Relaxed structures: Zr2Ga

The amount of Ge in Zr2Ga was varied, by putting it in place of one Ga atom in cells of 24 and 12 atoms. In each cell the atoms and the lattice relaxed.

Ge substituting for Ga in Zr2Ga (I4/mcm), 12.5% Ge, relaxed in r2SCAN:
{"group": "I422", "cell": {"a": 9.474, "c": 10.861}, "sites": [["Ga", "2b", 0, 0, 0.5], ["Ga", "4c", 0, 0.5, 0], ["Ga", "4d", 0, 0.5, 0.25], ["Ga", "4e", 0, 0, 0.2523], ["Ge", "2a", 0, 0, 0], ["Zr", "16k", 0.0955, 0.2491, 0.8752], ["Zr", "16k", 0.0966, 0.2504, 0.3753]]}

Ge substituting for Ga in Zr2Ga (I4/mcm), 12.5% Ge, relaxed in PBEsol:
{"group": "I422", "cell": {"a": 9.355, "c": 10.789}, "sites": [["Ga", "2b", 0, 0, 0.5], ["Ga", "4c", 0, 0.5, 0], ["Ga", "4d", 0, 0.5, 0.25], ["Ga", "4e", 0, 0, 0.2522], ["Ge", "2a", 0, 0, 0], ["Zr", "16k", 0.0958, 0.249, 0.8753], ["Zr", "16k", 0.0969, 0.2503, 0.3753]]}

Ge substituting for Ga in Zr2Ga (I4/mcm), 25% Ge, relaxed in r2SCAN:
{"group": "P422", "cell": {"a": 6.683, "c": 5.441}, "sites": [["Ga", "1b", 0, 0, 0.5], ["Ga", "1c", 0.5, 0.5, 0], ["Ga", "1d", 0.5, 0.5, 0.5], ["Ge", "1a", 0, 0, 0], ["Zr", "8p", 0.1534, 0.3448, 0.2489]]}

Ge substituting for Ga in Zr2Ga (I4/mcm), 25% Ge, relaxed in PBEsol:
{"group": "P422", "cell": {"a": 6.598, "c": 5.409}, "sites": [["Ga", "1b", 0, 0, 0.5], ["Ga", "1c", 0.5, 0.5, 0], ["Ga", "1d", 0.5, 0.5, 0.5], ["Ge", "1a", 0, 0, 0], ["Zr", "8p", 0.1532, 0.3449, 0.2496]]}
